Relaxed structures: TiCo

In TiCo, a fraction x of the Ti atoms was replaced by Al. Every composition used one cell of 4 atoms with 2 of these sites, and the atoms and the lattice relaxed.

TiCo (Pm-3m), relaxed in PBE (Quantum ESPRESSO) (doubtful):
{"group": "Pm-3m", "cell": {"a": 2.971}, "sites": [["Co", "1b", 0.5, 0.5, 0.5], ["Ti", "1a", 0, 0, 0]]}

TiCo (Pm-3m), relaxed in RPBE (VASP) (doubtful):
{"group": "Pm-3m", "cell": {"a": 2.994}, "sites": [["Co", "1b", 0.5, 0.5, 0.5], ["Ti", "1a", 0, 0, 0]]}

TiAlCo2 (Fm-3m), spin-polarized, relaxed in PBE (Quantum ESPRESSO):
{"group": "Fm-3m", "cell": {"a": 5.829}, "sites": [["Al", "4a", 0, 0, 0], ["Co", "8c", 0.25, 0.25, 0.25], ["Ti", "4b", 0, 0, 0.5]]}

TiAlCo2 (Fm-3m), spin-polarized, relaxed in RPBE (VASP) (doubtful):
{"group": "Fm-3m", "cell": {"a": 5.876}, "sites": [["Al", "4a", 0, 0, 0], ["Co", "8c", 0.25, 0.25, 0.25], ["Ti", "4b", 0, 0, 0.5]]}
